Relaxed structures: InGaAs2

In InGaAs2, one As atom in 18 (next to 3 Ga and 1 In) was replaced by N, Si or Ge. All runs used one cell of 36 atoms, in which the atoms and the lattice relaxed.

N substituting for As (next to 3 Ga and 1 In) in InGaAs2 (P3m1), 1 in 18, relaxed in PBE (VASP):
{"group": "R3m", "cell": {"a": 12.491, "c": 20.657}, "sites": [["As", "3a", 0, 0, 0.4083], ["As", "3a", 0, 0, 0.7396], ["As", "9b", 0.1074, 0.2148, 0.9007], ["As", "9b", 0.1084, 0.2169, 0.2266], ["As", "9b", 0.1102, 0.5551, 0.2302], ["As", "18c", 0.0068, 0.3389, 0.7403], ["Ga", "9b", 0.0938, 0.1876, 0.1053], ["Ga", "9b", 0.11, 0.2199, 0.7785], ["Ga", "9b", 0.1104, 0.5552, 0.111], ["In", "3a", 0, 0, 0.2814], ["In", "3a", 0, 0, 0.6109], ["In", "3a", 0, 0, 0.9634], ["In", "18c", 0.0003, 0.3314, 0.2777], ["N", "3a", 0, 0, 0.0752]]}

Si substituting for As (next to 3 Ga and 1 In) in InGaAs2 (P3m1), 1 in 18, relaxed in PBE (VASP):
{"group": "R3m", "cell": {"a": 12.611, "c": 20.873}, "sites": [["As", "3a", 0, 0, 0.4071], ["As", "3a", 0, 0, 0.74], ["As", "9b", 0.11, 0.2201, 0.8965], ["As", "9b", 0.1101, 0.555, 0.8968], ["As", "9b", 0.1106, 0.5553, 0.2306], ["As", "18c", 0.0004, 0.3347, 0.7406], ["Ga", "9b", 0.1075, 0.215, 0.11], ["Ga", "9b", 0.1104, 0.5552, 0.4434], ["Ga", "9b", 0.1106, 0.5553, 0.1108], ["In", "3a", 0, 0, 0.2787], ["In", "3a", 0, 0, 0.6116], ["In", "3a", 0, 0, 0.9499], ["In", "18c", 0.0006, 0.335, 0.6124], ["Si", "3a", 0, 0, 0.0741]]}

Ge substituting for As (next to 3 Ga and 1 In) in InGaAs2 (P3m1), 1 in 18, relaxed in PBE (VASP):
{"group": "R3m", "cell": {"a": 12.63, "c": 20.897}, "sites": [["As", "3a", 0, 0, 0.0734], ["As", "3a", 0, 0, 0.7403], ["As", "9b", 0.1097, 0.5549, 0.2306], ["As", "9b", 0.1104, 0.2209, 0.2296], ["As", "9b", 0.1107, 0.5554, 0.5639], ["As", "18c", 0.0009, 0.3334, 0.4072], ["Ga", "9b", 0.1092, 0.2185, 0.444], ["Ga", "9b", 0.1104, 0.5552, 0.7767], ["Ga", "9b", 0.1107, 0.5553, 0.4441], ["Ge", "3a", 0, 0, 0.4074], ["In", "3a", 0, 0, 0.2813], ["In", "3a", 0, 0, 0.6118], ["In", "3a", 0, 0, 0.945], ["In", "18c", 0.0007, 0.335, 0.9457]]}
